Relaxed structures: NaNCO

Biaxial strain was applied to NaNCO in the (0001) plane. Positive strain is tensile. The atoms and the rest of the lattice relaxed, so that the only stress is the imposed one.

NaNCO (R3m), -1% biaxial strain in the (0001) plane, relaxed in r2SCAN (VASP):
{"group": "R3m", "cell": {"a": 3.525, "c": 15.143}, "sites": [["C", "3a", 0, 0, 0.0011], ["N", "3a", 0, 0, 0.9228], ["Na", "3a", 0, 0, 0.5041], ["O", "3a", 0, 0, 0.082]]}

NaNCO (R3m), -1% biaxial strain in the (0001) plane, relaxed in PBEsol (Quantum ESPRESSO):
{"group": "R3m", "cell": {"a": 3.584, "c": 15.162}, "sites": [["C", "3a", 0, 0, 0.0009], ["N", "3a", 0, 0, 0.9222], ["Na", "3a", 0, 0, 0.5055], ["O", "3a", 0, 0, 0.0815]]}

NaNCO (R3m), +1% biaxial strain in the (0001) plane, relaxed in PBEsol (Quantum ESPRESSO):
{"group": "R3m", "cell": {"a": 3.657, "c": 15.025}, "sites": [["C", "3a", 0, 0, 0.9993], ["N", "3a", 0, 0, 0.0788], ["Na", "3a", 0, 0, 0.494], ["O", "3a", 0, 0, 0.918]]}

NaNCO (R3m), +2% biaxial strain in the (0001) plane, relaxed in r2SCAN (VASP):
{"group": "R3m", "cell": {"a": 3.632, "c": 14.934}, "sites": [["C", "3a", 0, 0, 0.9991], ["N", "3a", 0, 0, 0.0786], ["Na", "3a", 0, 0, 0.4951], ["O", "3a", 0, 0, 0.9172]]}

NaNCO (R3m), +2% biaxial strain in the (0001) plane, relaxed in PBEsol (Quantum ESPRESSO):
{"group": "R3m", "cell": {"a": 3.693, "c": 14.958}, "sites": [["C", "3a", 0, 0, 0.9994], ["N", "3a", 0, 0, 0.0793], ["Na", "3a", 0, 0, 0.4936], ["O", "3a", 0, 0, 0.9177]]}

NaNCO (R3m), +2% biaxial strain in the (0001) plane, other dimensions held, relaxed in r2SCAN (VASP):
{"group": "R3m", "cell": {"a": 3.632, "c": 15.072}, "sites": [["C", "3a", 0, 0, 0.9993], ["N", "3a", 0, 0, 0.0781], ["Na", "3a", 0, 0, 0.4947], ["O", "3a", 0, 0, 0.918]]}

NaNCO (R3m), +2% biaxial strain in the (0001) plane, other dimensions held, relaxed in PBEsol (Quantum ESPRESSO):
{"group": "R3m", "cell": {"a": 3.693, "c": 15.093}, "sites": [["C", "3a", 0, 0, 0.9995], ["N", "3a", 0, 0, 0.0787], ["Na", "3a", 0, 0, 0.4933], ["O", "3a", 0, 0, 0.9185]]}
